Relaxed structures: TaCo2

In TaCo2, one Co atom in 16 was replaced by Mn or Cu. All runs used one cell of 24 atoms, in which the atoms and the lattice relaxed.

Mn substituting for Co in TaCo2 (Fd-3m), 1 in 16, spin-polarized, relaxed in PBE (VASP):
{"group": "R-3m", "cell": {"a": 9.539, "c": 11.617}, "sites": [["Co", "9d", 0, 0.5, 0.5], ["Co", "18f", 0, 0.2497, 0], ["Co", "18h", 0.0838, 0.1675, 0.6652], ["Mn", "3b", 0, 0, 0.5], ["Ta", "6c", 0, 0, 0.1251], ["Ta", "18h", 0.003, 0.5015, 0.8744]]}

Cu substituting for Co in TaCo2 (Fd-3m), 1 in 16, spin-polarized, relaxed in PBE (VASP):
{"group": "R-3m", "cell": {"a": 9.541, "c": 11.605}, "sites": [["Co", "9d", 0, 0.5, 0.5], ["Co", "18f", 0, 0.2506, 0], ["Co", "18h", 0.0836, 0.1672, 0.6687], ["Cu", "3b", 0, 0, 0.5], ["Ta", "6c", 0, 0, 0.1244], ["Ta", "18h", 0.0028, 0.5014, 0.8743]]}
